Relaxed structures: LaY3As4

One point defect at a time was put into LaY3As4: As vacancy (next to 2 La and 4 Y); Y vacancy (site 1 of 2); As interstitial. The perfect cell has 48 atoms. Its lattice was held, and the atoms relaxed.

A neutral As vacancy (next to 2 La and 4 Y) in LaY3As4 (Cmmm), 48-atom cell, relaxed in r2SCAN:
47
Lattice="-4.1884 -5.9214 -8.3787 -4.1884 5.9214 -8.3787 8.3768 0 -8.3787" pbc="T T T"
La -0.019 0 -20.939
Y 2.089 -2.957 -18.856
As -2.153 0 -18.866
As 2.166 0 -18.872
Y 2.089 2.957 -18.856
As -6.206 0 -18.828
As -0.002 -3.012 -16.758
Y -4.144 0 -16.806
Y 4.177 0 -16.764
As -0.002 3.012 -16.758
La 0.008 0 -16.746
Y -2.099 -2.958 -14.662
Y 2.089 -2.96 -14.663
As -2.209 0 -14.667
As 2.175 0 -14.662
Y -2.099 2.958 -14.662
Y 2.089 2.96 -14.663
As -0.003 -3.013 -12.566
As -4.215 -2.893 -12.588
As 4.202 -2.918 -12.577
La 0.004 0 -12.573
Y 4.185 0 -12.555
As -4.215 2.893 -12.588
As 4.202 2.918 -12.577
As -0.003 3.013 -12.566
Y -4.153 0 -12.525
Y -2.09 -2.965 -10.468
Y 2.097 -2.953 -10.475
As -2.179 0 -10.481
As 2.175 0 -10.477
As 6.232 0 -10.452
Y -2.09 2.965 -10.468
Y 2.097 2.953 -10.475
As -0.022 -3.028 -8.367
As -4.175 -2.919 -8.363
La 0.017 0 -8.39
Y 4.187 0 -8.375
La 8.355 0 -8.389
As -4.175 2.919 -8.363
As -0.022 3.028 -8.367
Y -2.104 -2.855 -6.285
As -2.167 0 -6.284
As 2.171 0 -6.282
As 6.224 0 -6.279
Y -2.104 2.855 -6.285
La 0.018 0 -4.18
Y 4.183 0 -4.199

A neutral As vacancy (next to 2 La and 4 Y) in LaY3As4 (Cmmm), 48-atom cell, relaxed in PBEsol:
47
Lattice="-4.1323 -5.8414 -8.2622 -4.1323 5.8414 -8.2622 8.2645 0 -8.2622" pbc="T T T"
La -0.018 0 -20.652
Y 2.06 -2.917 -18.594
As -6.124 0 -18.567
As -2.119 0 -18.609
As 2.135 0 -18.608
Y 2.06 2.917 -18.594
Y -4.082 0 -16.579
As -0.002 -2.971 -16.524
La 0.009 0 -16.513
Y 4.121 0 -16.53
As -0.002 2.971 -16.524
Y -2.071 -2.919 -14.458
Y 2.061 -2.919 -14.459
As -2.179 0 -14.462
As 2.145 0 -14.457
Y -2.071 2.919 -14.458
Y 2.061 2.919 -14.459
As -0.003 -2.971 -12.392
As -4.16 -2.854 -12.413
As 4.145 -2.878 -12.401
La 0.006 0 -12.396
Y 4.13 0 -12.379
As -4.16 2.854 -12.413
As 4.145 2.878 -12.401
As -0.003 2.971 -12.392
Y -4.095 0 -12.346
Y -2.062 -2.925 -10.321
Y 2.069 -2.912 -10.329
As -2.15 0 -10.336
As 2.146 0 -10.331
As 6.153 0 -10.302
Y -2.062 2.925 -10.321
Y 2.069 2.912 -10.329
As -0.022 -2.987 -8.252
La 0.016 0 -8.273
Y 4.129 0 -8.26
La 8.243 0 -8.271
As -0.022 2.987 -8.252
As -4.119 -2.88 -8.247
As -4.119 2.88 -8.247
Y -2.077 -2.812 -6.198
As -2.138 0 -6.197
As 2.141 0 -6.194
As 6.138 0 -6.193
Y -2.077 2.812 -6.198
La 0.017 0 -4.122
Y 4.127 0 -4.141

A neutral Y vacancy (site 1 of 2) in LaY3As4 (Cmmm), 48-atom cell, relaxed in r2SCAN:
{"group": "C2/m", "cell": {"a": 18.735, "b": 11.843, "c": 11.848, "beta": 108.45}, "sites": [["As", "4g", 0, 0.248, 0], ["As", "4h", 0, 0.2547, 0.5], ["As", "4i", 0.0032, 0.5, 0.2564], ["As", "4i", 0.0044, 0, 0.7529], ["As", "4i", 0.1639, 0.5, 0.5772], ["As", "4i", 0.1653, 0, 0.0754], ["As", "4i", 0.1694, 0.5, 0.0901], ["As", "4i", 0.1702, 0, 0.5877], ["As", "8j", 0.1665, 0.2543, 0.3329], ["As", "8j", 0.1666, 0.2453, 0.8328], ["La", "2b", 0, 0.5, 0], ["La", "2c", 0, 0, 0.5], ["La", "4i", 0.1645, 0, 0.3273], ["La", "4i", 0.1664, 0.5, 0.8337], ["Y", "2d", 0, 0.5, 0.5], ["Y", "4i", 0.1671, 0, 0.8336], ["Y", "4i", 0.1672, 0.5, 0.3338], ["Y", "8j", 0.0004, 0.248, 0.7517], ["Y", "8j", 0.1657, 0.2473, 0.082], ["Y", "8j", 0.1667, 0.2499, 0.583]]}

A neutral Y vacancy (site 1 of 2) in LaY3As4 (Cmmm), 48-atom cell, relaxed in PBEsol:
{"group": "C2/m", "cell": {"a": 18.476, "b": 11.683, "c": 11.686, "beta": 108.42}, "sites": [["As", "4g", 0, 0.2455, 0], ["As", "4h", 0, 0.2538, 0.5], ["As", "4i", 0.0025, 0, 0.7558], ["As", "4i", 0.0046, 0.5, 0.2552], ["As", "4i", 0.1627, 0.5, 0.5734], ["As", "4i", 0.164, 0, 0.0774], ["As", "4i", 0.1692, 0, 0.5898], ["As", "4i", 0.1701, 0.5, 0.0873], ["As", "8j", 0.1664, 0.2456, 0.8328], ["As", "8j", 0.1667, 0.2545, 0.3328], ["La", "2b", 0, 0.5, 0], ["La", "2c", 0, 0, 0.5], ["La", "4i", 0.1646, 0.5, 0.8277], ["La", "4i", 0.1674, 0, 0.334], ["Y", "2a", 0, 0, 0], ["Y", "4i", 0.167, 0, 0.8339], ["Y", "4i", 0.1674, 0.5, 0.3326], ["Y", "8j", 0.0005, 0.2513, 0.2512], ["Y", "8j", 0.1659, 0.2519, 0.5821], ["Y", "8j", 0.1669, 0.25, 0.0829]]}

A neutral As interstitial in LaY3As4 (Cmmm), 48-atom cell, relaxed in r2SCAN:
{"group": "C2", "cell": {"a": 18.735, "b": 11.843, "c": 11.848, "beta": 108.45}, "sites": [["As", "2b", 0, 0.4404, 0.5], ["As", "4c", 0.0786, 0.2486, 0.1628], ["As", "4c", 0.0808, 0.9959, 0.416], ["As", "4c", 0.0818, 0.7465, 0.6626], ["As", "4c", 0.0839, 0.0021, 0.9176], ["As", "4c", 0.0847, 0.7483, 0.1729], ["As", "4c", 0.0851, 0.4934, 0.9257], ["As", "4c", 0.0926, 0.2397, 0.684], ["As", "4c", 0.0933, 0.5121, 0.4134], ["As", "4c", 0.241, 0.9938, 0.2431], ["As", "4c", 0.2477, 0.2486, 0.9958], ["As", "4c", 0.248, 0.7492, 0.4938], ["As", "4c", 0.2482, 0.5021, 0.2524], ["La", "4c", 0.081, 0.2494, 0.4188], ["La", "4c", 0.084, 0.7498, 0.9185], ["La", "4c", 0.2476, 0.2501, 0.2498], ["Y", "4c", 0.0797, 0.9991, 0.165], ["Y", "4c", 0.0819, 0.4985, 0.164], ["Y", "4c", 0.0829, 0.7534, 0.4172], ["Y", "4c", 0.0844, 0.2465, 0.9197], ["Y", "4c", 0.0852, 0.9977, 0.6686], ["Y", "4c", 0.1032, 0.4992, 0.7011], ["Y", "4c", 0.2437, 0.9983, 0.4941], ["Y", "4c", 0.2475, 0.7467, 0.2485], ["Y", "4c", 0.2475, 0.9989, 0.9943]]}

A neutral As interstitial in LaY3As4 (Cmmm), 48-atom cell, relaxed in PBEsol:
{"group": "C2", "cell": {"a": 18.476, "b": 11.683, "c": 11.686, "beta": 108.42}, "sites": [["As", "2a", 0, 0.9297, 0], ["As", "4c", 0.0788, 0.7487, 0.6622], ["As", "4c", 0.0808, 0.4958, 0.9156], ["As", "4c", 0.0818, 0.2475, 0.1628], ["As", "4c", 0.0843, 0.5026, 0.4175], ["As", "4c", 0.0847, 0.2482, 0.6734], ["As", "4c", 0.0847, 0.9941, 0.4262], ["As", "4c", 0.0916, 0.0129, 0.9153], ["As", "4c", 0.0922, 0.7405, 0.1833], ["As", "4c", 0.2408, 0.4941, 0.743], ["As", "4c", 0.2474, 0.2482, 0.9941], ["As", "4c", 0.2475, 0.7489, 0.4952], ["As", "4c", 0.2479, 0.0023, 0.7529], ["La", "4c", 0.0821, 0.7475, 0.9175], ["La", "4c", 0.0842, 0.2502, 0.419], ["La", "4c", 0.2476, 0.75, 0.7489], ["Y", "4c", 0.0793, 0.4991, 0.6644], ["Y", "4c", 0.0817, 0.9985, 0.6647], ["Y", "4c", 0.0825, 0.2543, 0.9174], ["Y", "4c", 0.0843, 0.7474, 0.4193], ["Y", "4c", 0.0854, 0.4979, 0.1685], ["Y", "4c", 0.1025, 0.0009, 0.2001], ["Y", "4c", 0.244, 0.4976, 0.9939], ["Y", "4c", 0.2475, 0.2473, 0.7488], ["Y", "4c", 0.2482, 0.4991, 0.495]]}
